Relaxed structures: Co5Ni3

In Co5Ni3, one Co atom in 20 (next to 6 Co and 6 Ni) was replaced by Al or Zn. All runs used one cell of 32 atoms, in which the atoms and the lattice relaxed.

Al substituting for Co (next to 6 Co and 6 Ni) in Co5Ni3 (I-4m2), 1 in 20, spin-polarized, relaxed in PBEsol:
32
Lattice="0.0001 -6.953 0.0003 6.9673 -0.0001 0 -1.7418 -1.7386 6.9096" pbc="T T T"
Ni 1.74 -5.225 0.002
Co 3.488 0 0.001
Co 1.742 -6.954 1.717
Co 5.226 -6.954 1.721
Ni 0.014 -5.227 1.727
Ni 3.47 -5.227 1.726
Co 1.742 -3.476 1.716
Al 5.225 -3.477 1.719
Ni 0.014 -1.727 1.728
Ni 3.47 -1.727 1.728
Co 1.743 -5.217 3.445
Co 1.741 -1.735 3.439
Co 0.003 -6.955 3.469
Co 3.48 -6.953 3.477
Co 5.223 -5.256 3.478
Co 0.035 -3.474 3.494
Co 3.45 -3.477 3.5
Co 5.227 -1.698 3.473
Co 1.741 -6.954 5.193
Co 5.227 -6.954 5.184
Ni 0.004 -5.218 5.176
Ni 3.48 -5.217 5.195
Co 1.74 -3.476 5.188
Co 5.227 -3.476 5.173
Ni 0.004 -1.736 5.184
Ni 3.479 -1.736 5.177
Ni 3.486 -6.961 6.895
Co -1.703 -5.211 6.871
Co 1.703 -5.215 6.875
Ni -0.001 -3.467 6.906
Ni 3.485 -3.469 6.89
Co 5.221 -1.743 6.907

Al substituting for Co (next to 6 Co and 6 Ni) in Co5Ni3 (I-4m2), 1 in 20, spin-polarized, relaxed in r2SCAN:
32
Lattice="-0.0005 -7.0421 -0.0002 7.0652 0.0005 0.0004 -1.7661 -1.7605 6.8886" pbc="T T T"
Co 3.535 -7.041 0.009
Ni 1.766 -5.298 0.004
Co 7.063 -0.003 0.003
Co 1.766 -7.042 1.724
Co 5.299 -7.041 1.717
Ni 0.009 -5.282 1.696
Ni 3.523 -5.282 1.698
Co 1.766 -3.522 1.716
Al 5.299 -3.522 1.695
Ni 0.009 -1.761 1.695
Ni 3.523 -1.76 1.697
Co 1.766 -5.278 3.445
Co 1.764 -1.761 3.432
Co -0.005 -7.046 3.451
Co 3.537 -7.041 3.461
Co 5.298 -5.32 3.48
Co 0.037 -3.516 3.482
Co 3.495 -3.522 3.491
Co 5.302 -1.722 3.467
Co 1.765 -7.045 5.17
Co 5.299 -7.046 5.169
Ni 0.008 -5.287 5.186
Ni 3.525 -5.286 5.215
Co 1.764 -3.517 5.17
Co 5.301 -3.516 5.151
Ni 0.009 -1.754 5.193
Ni 3.525 -1.755 5.178
Co -1.725 -5.279 6.844
Ni 3.532 -7.06 6.871
Co 1.724 -5.282 6.852
Ni -0.001 -3.504 6.886
Ni 3.534 -3.502 6.865

Zn substituting for Co (next to 6 Co and 6 Ni) in Co5Ni3 (I-4m2), 1 in 20, spin-polarized, relaxed in PBEsol:
32
Lattice="0.0001 -6.9525 0.0003 6.9663 -0.0001 -0.0002 -1.7418 -1.7384 6.9121" pbc="T T T"
Co 3.486 -6.952 0
Ni 1.738 -5.222 0
Co 6.964 -0.005 0
Co 1.741 -6.953 1.717
Co 5.225 -6.953 1.719
Ni 0.018 -5.231 1.728
Ni 3.466 -5.231 1.727
Co 1.742 -3.476 1.719
Zn 5.224 -3.476 1.725
Ni 0.017 -1.722 1.73
Ni 3.466 -1.721 1.728
Co 1.744 -5.216 3.446
Co 1.741 -1.737 3.443
Co 0.002 -6.952 3.473
Co 3.48 -6.954 3.478
Co 5.222 -5.255 3.475
Co 0.036 -3.476 3.493
Co 3.448 -3.475 3.498
Co 5.226 -1.698 3.473
Co 1.741 -6.952 5.194
Co 5.226 -6.952 5.178
Ni 0.002 -5.217 5.188
Ni 3.48 -5.217 5.195
Co 1.74 -3.477 5.185
Co 5.226 -3.477 5.175
Ni 0.002 -1.736 5.185
Ni 3.48 -1.736 5.185
Ni 3.487 -6.962 6.894
Co -1.709 -5.209 6.88
Co 1.708 -5.215 6.881
Ni 0 -3.469 6.907
Ni 3.484 -3.468 6.89

Zn substituting for Co (next to 6 Co and 6 Ni) in Co5Ni3 (I-4m2), 1 in 20, spin-polarized, relaxed in r2SCAN:
32
Lattice="-0.0002 -7.0355 -0.0003 7.067 0.0002 0 -1.7668 -1.7586 6.8935" pbc="T T T"
Co 3.534 -7.034 0.005
Co -0.001 -0.005 0.005
Co 1.766 -7.036 1.716
Co 5.3 -7.036 1.71
Ni 0.015 -5.282 1.7
Ni 3.518 -5.283 1.7
Co 1.768 -3.517 1.722
Zn 5.299 -3.517 1.717
Ni 0.015 -1.753 1.701
Ni 3.518 -1.752 1.698
Co 1.77 -5.275 3.443
Co 1.765 -1.761 3.44
Co -0.005 -7.035 3.456
Co 3.537 -7.037 3.462
Co 5.296 -5.321 3.47
Co 0.041 -3.516 3.485
Co 3.493 -3.515 3.491
Co 5.302 -1.715 3.466
Co 1.766 -7.038 5.172
Co 5.301 -7.038 5.165
Ni 0.004 -5.282 5.199
Ni 3.53 -5.281 5.206
Co 1.766 -3.515 5.169
Co 5.301 -3.515 5.153
Ni 0.004 -1.754 5.195
Ni 3.53 -1.754 5.194
Ni -0.001 -7.04 6.892
Ni 3.535 -7.044 6.875
Co -1.735 -5.271 6.856
Co 1.733 -5.278 6.857
Ni -0.001 -3.512 6.886
Ni 3.535 -3.51 6.869
